Crystal record: Mn6ZnHgCN (P4mm)

Mn6ZnHgCN was built from Mn6Zn2CN (P4/mmm) by making a 1 + 1 superlattice of Zn and Hg (001) planes.

How was it computed?
We optimised the atoms and lattice with plane-wave PBE in VASP, keeping the symmetry. We then ran SCAN (VASP) and PBEsol (GPAW) on the result. For comparison we relaxed it with the machine-learned potential MACE-MPA-0.

Computing times, on virtual CPUs of a shared server
Method | k-points | One run
PBE (VASP) | 8×8×4 | not given
PBEsol (GPAW) | 8×8×4 | 11 min on 8 CPUs
SCAN (VASP) | 8×8×4 | not given
MACE-MPA-0 | n/a | under 1 s on 1 CPU
One run is the wall time to compute the 10-atom cell from scratch, at fixed geometry with those k-points, plus any analysis of its bands, orbitals and charges, which differs between methods.

The density of states is a broadened average over interpolated bands, and can be 20% or more from the value at the Fermi level itself. The formation energy's elemental references include diamond-cubic C and antiferromagnetic fcc Mn. The spins were started parallel, and another order may lie lower.

Where are the atoms?
The crystal is tetragonal (P4mm). Its primitive cell in extended XYZ format, in Å:
10
Lattice="3.9874 0 0 0 3.9874 0 0 0 7.7188" pbc="T T T"
C 0 0 3.889
N 0 0 7.693
Mn 0 0 1.934
Mn 0 0 5.802
Mn 0 1.994 7.535
Mn 0 1.994 4.035
Mn 1.994 0 7.535
Mn 1.994 0 4.035
Hg 1.994 1.994 1.935
Zn 1.994 1.994 5.779

What is known of its stability?
At 0 K, MACE-MPA-0 finds no imaginary vibration in a supercell of 40 atoms.

What does the calculation predict?
Property | Method and value
Formation energy (eV/atom) | PBE gives −0.085, MACE-MPA-0 gives −0.100
Spin moment per atom (μB) | PBE gives 1.51, SCAN gives 1.98, PBEsol gives 1.45
Volume per atom (Å³) | PBE gives 12.27, MACE-MPA-0 gives 12.12
Bulk modulus (GPa) | MACE-MPA-0 gives 134
Density of states within 0.4 eV of E_F (states/eV per atom) | PBE gives 0.73, SCAN gives 0.44, PBEsol gives 0.81

It has no band gap in PBE, and the states at the Fermi level are mainly Mn d.